Orthorhombic CrMnTe2 from first principles

The starting structure is that of MnTe (P6_3/mmc), with 1/2 of the Mn replaced by Cr in one ordered arrangement.

Method
Quantum ESPRESSO relaxed the cell in PBE, with GBRV 1.5 ultrasoft PBE pseudopotentials, cutoffs of 40 Ry for the orbitals and 320 Ry for the density, and Gaussian smearing of 0.1 eV. That geometry also served for LDA (VASP). A copy was also relaxed with the machine-learned potential MACE-MPA-0.

Computing times, on virtual CPUs of a shared server
Method | k-points | One run
PBE (Quantum ESPRESSO) | 9×9×9 | 5.7 min on 16 CPUs
LDA (VASP) | 9×9×9 | not given
r2SCAN (VASP) | 9×9×9 | not given
MACE-MPA-0 | n/a | under 1 s on 1 CPU
One run is the wall time to compute the 8-atom cell from scratch, at fixed geometry with those k-points, plus any analysis of its bands, orbitals and charges, which differs between methods.

The density of states is a broadened average over interpolated bands, and can be 20% or more from the value at the Fermi level itself. The formation energy's elemental references include antiferromagnetic fcc Mn. Bulk CrMnTe2 was computed with parallel spins. At its relaxed geometry under PBE, one antiparallel start ends within 15 meV per magnetic atom, so the true order is left open.

Structure
The crystal is orthorhombic, Imm2 (No. 44), with a = 4.198 Å, b = 12.111 Å, c = 7.256 Å. Its sites are Cr 4d (0, 0.1310, 0.997); Mn 4d (0, 0.3834, 0.001); Te 4d (0, 0.2456, 0.334), 2a (0, 0, 0.677), 2b (1/2, 0, 0.158).

Stability
At 0 K, MACE-MPA-0 finds no imaginary vibration in a supercell of 16 atoms.

Properties
Property | PBE | MACE-MPA-0 | LDA
Formation energy (eV/atom) | −0.065 | −0.109 | n/a
Spin moment per atom (μB) | 1.96 | n/a | 1.87
Volume per atom (Å³) | 23.06 | 23.38 | n/a
Bulk modulus (GPa) | n/a | 48 | n/a
Density of states at E_F (states/eV per atom) | 0.54 | n/a | 0.73

It has no band gap in PBE, and the states at the Fermi level are mainly Cr d and Mn d.